Relaxed structures: Pt3MoSe2Te6

In Pt3MoSe2Te6, every Mo atom was replaced by V or Nb. Each began in the structure of Pt3MoSe2Te6, and the atoms and the lattice relaxed within its symmetry.

Pt3MoSe2Te6 (P3m1), relaxed in LDA (GPAW):
{"group": "P3m1", "cell": {"a": 3.637, "c": 24.099}, "sites": [["Mo", "1b", "1/3", "2/3", 0.2571], ["Pt", "1a", 0, 0, 0.5082], ["Pt", "1a", 0, 0, 0.9903], ["Pt", "1b", "1/3", "2/3", 0.7421], ["Se", "1b", "1/3", "2/3", 0.4488], ["Se", "1b", "1/3", "2/3", 0.5678], ["Te", "1a", 0, 0, 0.1856], ["Te", "1a", 0, 0, 0.3289], ["Te", "1a", 0, 0, 0.6731], ["Te", "1a", 0, 0, 0.8104], ["Te", "1b", "1/3", "2/3", 0.0594], ["Te", "1b", "1/3", "2/3", 0.9229]]}

Pt3MoSe2Te6 (P3m1), relaxed in r2SCAN+rVV10+SOC (our DFT code):
{"group": "P3m1", "cell": {"a": 3.698, "c": 25.097}, "sites": [["Mo", "1b", "1/3", "2/3", 0.2578], ["Pt", "1a", 0, 0, 0.5095], ["Pt", "1a", 0, 0, 0.9883], ["Pt", "1b", "1/3", "2/3", 0.7421], ["Se", "1b", "1/3", "2/3", 0.4524], ["Se", "1b", "1/3", "2/3", 0.5661], ["Te", "1a", 0, 0, 0.1885], ["Te", "1a", 0, 0, 0.3272], ["Te", "1a", 0, 0, 0.676], ["Te", "1a", 0, 0, 0.8079], ["Te", "1b", "1/3", "2/3", 0.055], ["Te", "1b", "1/3", "2/3", 0.9239]]}

Pt3VSe2Te6 (P3m1), spin-polarized, unstable to distortion according to a learned potential, relaxed in rVV10 (our DFT code):
{"group": "P3m1", "cell": {"a": 3.818, "c": 24.686}, "sites": [["Pt", "1a", 0, 0, 0.5048], ["Pt", "1a", 0, 0, 0.9937], ["Pt", "1b", "1/3", "2/3", 0.7425], ["Se", "1b", "1/3", "2/3", 0.4465], ["Se", "1b", "1/3", "2/3", 0.5633], ["Te", "1a", 0, 0, 0.1885], ["Te", "1a", 0, 0, 0.3252], ["Te", "1a", 0, 0, 0.6748], ["Te", "1a", 0, 0, 0.81], ["Te", "1b", "1/3", "2/3", 0.0613], ["Te", "1b", "1/3", "2/3", 0.927], ["V", "1b", "1/3", "2/3", 0.2569]]}

Pt3VSe2Te6 (P3m1), spin-polarized, unstable to distortion according to a learned potential, relaxed in LDA (GPAW) (doubtful):
{"group": "P3m1", "cell": {"a": 3.655, "c": 23.576}, "sites": [["Pt", "1a", 0, 0, 0.5035], ["Pt", "1a", 0, 0, 0.9957], ["Pt", "1b", "1/3", "2/3", 0.7426], ["Se", "1b", "1/3", "2/3", 0.443], ["Se", "1b", "1/3", "2/3", 0.5639], ["Te", "1a", 0, 0, 0.1873], ["Te", "1a", 0, 0, 0.3254], ["Te", "1a", 0, 0, 0.6727], ["Te", "1a", 0, 0, 0.8118], ["Te", "1b", "1/3", "2/3", 0.0655], ["Te", "1b", "1/3", "2/3", 0.9269], ["V", "1b", "1/3", "2/3", 0.2562]]}

Pt3NbSe2Te6 (P3m1), unstable to distortion according to a learned potential, relaxed in rVV10 (our DFT code):
{"group": "P3m1", "cell": {"a": 3.816, "c": 24.855}, "sites": [["Nb", "1b", "1/3", "2/3", 0.2563], ["Pt", "1a", 0, 0, 0.5062], ["Pt", "1a", 0, 0, 0.9929], ["Pt", "1b", "1/3", "2/3", 0.7424], ["Se", "1b", "1/3", "2/3", 0.4486], ["Se", "1b", "1/3", "2/3", 0.5647], ["Te", "1a", 0, 0, 0.1838], ["Te", "1a", 0, 0, 0.329], ["Te", "1a", 0, 0, 0.6751], ["Te", "1a", 0, 0, 0.8094], ["Te", "1b", "1/3", "2/3", 0.0598], ["Te", "1b", "1/3", "2/3", 0.9264]]}

Pt3NbSe2Te6 (P3m1), unstable to distortion according to a learned potential, relaxed in LDA (GPAW):
{"group": "P3m1", "cell": {"a": 3.677, "c": 23.744}, "sites": [["Nb", "1b", "1/3", "2/3", 0.2558], ["Pt", "1a", 0, 0, 0.5062], ["Pt", "1a", 0, 0, 0.9932], ["Pt", "1b", "1/3", "2/3", 0.7429], ["Se", "1b", "1/3", "2/3", 0.447], ["Se", "1b", "1/3", "2/3", 0.566], ["Te", "1a", 0, 0, 0.1816], ["Te", "1a", 0, 0, 0.3303], ["Te", "1a", 0, 0, 0.674], ["Te", "1a", 0, 0, 0.811], ["Te", "1b", "1/3", "2/3", 0.0616], ["Te", "1b", "1/3", "2/3", 0.9252]]}

Pt3NbSe2Te6 (P3m1), unstable to distortion according to a learned potential, relaxed in r2SCAN+rVV10+SOC (our DFT code):
{"group": "P3m1", "cell": {"a": 3.753, "c": 24.555}, "sites": [["Nb", "1b", "1/3", "2/3", 0.2556], ["Pt", "1a", 0, 0, 0.5066], ["Pt", "1a", 0, 0, 0.9923], ["Pt", "1b", "1/3", "2/3", 0.7434], ["Se", "1b", "1/3", "2/3", 0.4505], ["Se", "1b", "1/3", "2/3", 0.564], ["Te", "1a", 0, 0, 0.1831], ["Te", "1a", 0, 0, 0.3282], ["Te", "1a", 0, 0, 0.6774], ["Te", "1a", 0, 0, 0.8091], ["Te", "1b", "1/3", "2/3", 0.0578], ["Te", "1b", "1/3", "2/3", 0.9267]]}
